Relaxed structures: CaMnO3

In CaMnO3 at 2.5 GPa, every Mn atom was replaced by Ti or Zr. Each began in the structure of CaMnO3, and the atoms and the lattice relaxed at 2.5 GPa within its symmetry.

CaMnO3 (Pm-3m), at 2.5 GPa, spin-polarized, relaxed in PBEsol (VASP):
{"group": "Pm-3m", "cell": {"a": 3.693}, "sites": [["Ca", "1b", 0.5, 0.5, 0.5], ["Mn", "1a", 0, 0, 0], ["O", "3d", 0, 0, 0.5]]}

CaTiO3 (Pm-3m), at 2.5 GPa, relaxed in PBEsol (VASP):
{"group": "Pm-3m", "cell": {"a": 3.828}, "sites": [["Ca", "1b", 0.5, 0.5, 0.5], ["O", "3d", 0, 0, 0.5], ["Ti", "1a", 0, 0, 0]]}

CaZrO3 (Pm-3m), at 2.5 GPa, relaxed in PBEsol (VASP) (doubtful):
{"group": "Pm-3m", "cell": {"a": 4.081}, "sites": [["Ca", "1b", 0.5, 0.5, 0.5], ["O", "3d", 0, 0, 0.5], ["Zr", "1a", 0, 0, 0]]}
